Relaxed structures: HfPtPdCu

One point defect at a time was put into HfPtPdCu: Cu-on-Pt antisite; Pd-on-Pt antisite. The perfect cell has 32 atoms. Its lattice was held, and the atoms relaxed.

A neutral Cu-on-Pt antisite in HfPtPdCu (I-4m2), 32-atom cell, relaxed in r2SCAN:
{"group": "I-4m2", "cell": {"a": 7.978, "c": 15.441}, "sites": [["Cu", "2d", 0, 0.5, 0.75], ["Cu", "8i", 0, 0.2506, 0.1252], ["Cu", "8i", 0, 0.2554, 0.6263], ["Hf", "8i", 0, 0.2485, 0.8763], ["Hf", "8i", 0, 0.249, 0.3747], ["Pd", "2a", 0, 0, 0], ["Pd", "2b", 0, 0, 0.5], ["Pd", "4f", 0, 0.5, 0], ["Pd", "8h", 0.2454, 0.2546, 0.75], ["Pt", "2c", 0, 0.5, 0.25], ["Pt", "4e", 0, 0, 0.2503], ["Pt", "8g", 0.2494, 0.2494, 0.5]]}

A neutral Cu-on-Pt antisite in HfPtPdCu (I-4m2), 32-atom cell, relaxed in PBEsol:
{"group": "I-4m2", "cell": {"a": 7.915, "c": 15.423}, "sites": [["Cu", "2d", 0, 0.5, 0.75], ["Cu", "8i", 0, 0.2504, 0.1252], ["Cu", "8i", 0, 0.2546, 0.626], ["Hf", "8i", 0, 0.2487, 0.8761], ["Hf", "8i", 0, 0.2492, 0.3747], ["Pd", "2a", 0, 0, 0], ["Pd", "2b", 0, 0, 0.5], ["Pd", "4f", 0, 0.5, 0.5], ["Pd", "8h", 0.2456, 0.2544, 0.75], ["Pt", "2c", 0, 0.5, 0.25], ["Pt", "4e", 0, 0, 0.2502], ["Pt", "8g", 0.2495, 0.2495, 0.5]]}

A neutral Pd-on-Pt antisite in HfPtPdCu (I-4m2), 32-atom cell, relaxed in r2SCAN:
{"group": "I-4m2", "cell": {"a": 7.978, "c": 15.441}, "sites": [["Cu", "8i", 0, 0.2503, 0.1251], ["Cu", "8i", 0, 0.2505, 0.6249], ["Hf", "8i", 0, 0.249, 0.8753], ["Hf", "8i", 0, 0.25, 0.3749], ["Pd", "2a", 0, 0, 0], ["Pd", "2b", 0, 0, 0.5], ["Pd", "2d", 0, 0.5, 0.75], ["Pd", "4f", 0, 0.5, 0.5008], ["Pd", "8h", 0.2492, 0.2508, 0.75], ["Pt", "2c", 0, 0.5, 0.25], ["Pt", "4e", 0, 0, 0.2506], ["Pt", "8g", 0.25, 0.25, 0.5]]}

A neutral Pd-on-Pt antisite in HfPtPdCu (I-4m2), 32-atom cell, relaxed in PBEsol:
{"group": "I-4m2", "cell": {"a": 7.915, "c": 15.423}, "sites": [["Cu", "8i", 0, 0.2502, 0.1251], ["Cu", "8i", 0, 0.2503, 0.6249], ["Hf", "8i", 0, 0.2493, 0.8752], ["Hf", "8i", 0, 0.25, 0.3749], ["Pd", "2a", 0, 0, 0], ["Pd", "2b", 0, 0, 0.5], ["Pd", "2d", 0, 0.5, 0.75], ["Pd", "4f", 0, 0.5, 0.5006], ["Pd", "8h", 0.2493, 0.2507, 0.75], ["Pt", "2c", 0, 0.5, 0.25], ["Pt", "4e", 0, 0, 0.2504], ["Pt", "8g", 0.25, 0.25, 0.5]]}
